CaLaZnSbO6 (Cm)

This crystal was modelled from BaLaZnNbO6 (P1) by replacing Ba by Ca, then replacing Nb by Sb.

PBEsol: plane-wave DFT (our DFT code), gave the structure
HSE06: hybrid DFT (VASP), relaxed for itself
HISS+SOC: hybrid DFT (our DFT code), relaxed for itself

Computing times, on virtual CPUs of a shared AMD EPYC server
Method | k-points | One run
PBEsol (our DFT code) | 6×5×5 | 54 s on 1 CPU
r2SCAN (our DFT code) | 6×5×5 | 56 s on 1 CPU
HISS+SOC (our DFT code) | 3×3×3 | 3 min on 2 CPUs
HSE06 (VASP) | 3×3×3 | not given
One run is the wall time to compute the 10-atom cell from scratch, at fixed geometry with those k-points, plus any analysis of its bands, orbitals and charges, which differs between methods. Semilocal runs correct the energies, forces and stresses of HISS+SOC (our DFT code) and HSE06 (VASP) for a coarse k-mesh, and a single run's time leaves them out.

HISS is a doubly range-separated hybrid on PBE, with exact exchange only at middle range. The HSE06 k-mesh is coarse, which can put its gap about 0.05 eV off.

The crystal is monoclinic (Cm). Its primitive cell in JSON:
{"lattice_angstrom": [[5.5991, -0.0199, -0.0463], [-2.791, 4.8581, 0.0399], [-2.8042, -1.5962, 4.576]], "species": ["O", "O", "O", "O", "O", "O", "Zn", "Sb", "Ca", "La"], "fractional": [[0.0129, 0.5673, 0.0621], [0.5131, 0.5672, 0.5623], [0.5052, 0.9396, 0.9532], [0.3983, 0.4051, 0.0148], [0.5998, 0.0873, 0.4956], [0.9945, 0.9396, 0.4425], [0.5031, 0.2513, 0.7562], [0.5031, 0.7491, 0.254], [0.9825, 0.9796, 0.0051], [0.0173, 0.5137, 0.5043]]}

Property | Method and value
Band gap (eV) | PBEsol gives 2.50, HSE06 gives 4.31, HISS+SOC gives 5.57
Formation energy (eV/atom) | PBEsol gives −2.364, HSE06 gives −2.421
Volume per atom (Å³) | PBEsol gives 12.37, HSE06 gives 12.51, HISS+SOC gives 12.27
Mean static permittivity | PBEsol gives 30.7

In PBEsol the gap is nearly direct; the valence edge is mainly O p; the conduction edge is mainly O s, Sb s and O p.

At 0 K, PBEsol finds no imaginary vibration at the zone centre, though the machine-learned potential SevenNet-0+D3(BJ) finds it unstable, with imaginary vibration in a supercell of 80 atoms (down to 104i cm⁻¹).